Relaxed structures: BaSrNb2O6

One point defect at a time was put into BaSrNb2O6: O vacancy; Nb vacancy; Ba interstitial. The perfect cell has 30 atoms. Its lattice was held, and the atoms relaxed.

A neutral O vacancy in BaSrNb2O6 (Fm-3m), 30-atom cell, relaxed in PBE (VASP):
{"group": "Immm", "cell": {"a": 5.793, "b": 5.793, "c": 24.577}, "sites": [["Ba", "2c", 0, 0, 0.5], ["Ba", "4i", 0, 0, 0.1664], ["Nb", "4j", 0, 0.5, 0.0832], ["Nb", "4j", 0, 0.5, 0.2498], ["Nb", "4j", 0, 0.5, 0.4167], ["O", "2d", 0, 0.5, 0], ["O", "4j", 0, 0.5, 0.167], ["O", "4j", 0, 0.5, 0.3331], ["O", "8k", 0.25, 0.25, 0.25], ["O", "16o", 0.2495, 0.2505, 0.4171], ["Sr", "2a", 0, 0, 0], ["Sr", "4i", 0, 0, 0.3335]]}

A neutral Nb vacancy in BaSrNb2O6 (Fm-3m), 30-atom cell, relaxed in PBE (VASP):
29
Lattice="2.8965 2.8965 -4.0962 2.8965 2.8965 4.0962 8.6894 -8.6894 -4.0962" pbc="T T T"
O 10.053 -4.225 -6.084
O 7.276 -1.475 -6.13
O 12.964 -4.245 -5.977
O 8.714 -5.856 -4.073
Sr 8.64 -2.925 -4.083
O 11.344 -2.748 -4.092
O 8.816 -0.22 -4.075
Ba 5.637 0.12 -4.102
Sr 3.14 2.52 -4.013
O 12.967 -4.067 -2.272
O 7.324 -4.307 -2.195
O 7.32 1.4 -2.19
Nb 5.723 -2.882 -2.055
O 7.34 -1.512 -2.083
Nb 8.656 -0.026 -2.065
Nb 8.642 -5.805 -2.005
O 10.089 -4.289 -2.037
Nb 11.579 -2.946 -2.016
O 4.406 1.531 -2.035
Nb 5.775 2.9 -2.035
O 10.154 -1.344 -1.875
O 4.601 -1.494 -1.798
Sr 5.395 0.265 -0.057
O 5.854 2.768 -0.112
Ba 8.669 -2.896 0.013
O 8.605 0.046 0.002
Ba 2.995 2.761 0.032
O 2.747 0.082 0.138
O 4.238 1.363 2.061

A neutral Ba interstitial in BaSrNb2O6 (Fm-3m), 30-atom cell, relaxed in PBE (VASP):
{"group": "Fmm2", "cell": {"a": 8.192, "b": 24.577, "c": 8.192}, "sites": [["Ba", "4a", 0, 0, 0.5445], ["Ba", "4a", 0, 0, 0.9115], ["Ba", "8c", 0, 0.169, 0.9844], ["Nb", "8b", 0.25, 0.25, 0.2343], ["Nb", "16e", 0.2487, 0.089, 0.2348], ["O", "8b", 0.25, 0.25, 0.4842], ["O", "8c", 0, 0.089, 0.7247], ["O", "8c", 0, 0.0957, 0.2482], ["O", "8c", 0, 0.2477, 0.2356], ["O", "8d", 0.2307, 0, 0.7313], ["O", "16e", 0.2429, 0.1694, 0.7326], ["O", "16e", 0.2448, 0.0869, 0.9847], ["Sr", "4a", 0, 0, 0.2273], ["Sr", "8c", 0, 0.1687, 0.4866]]}
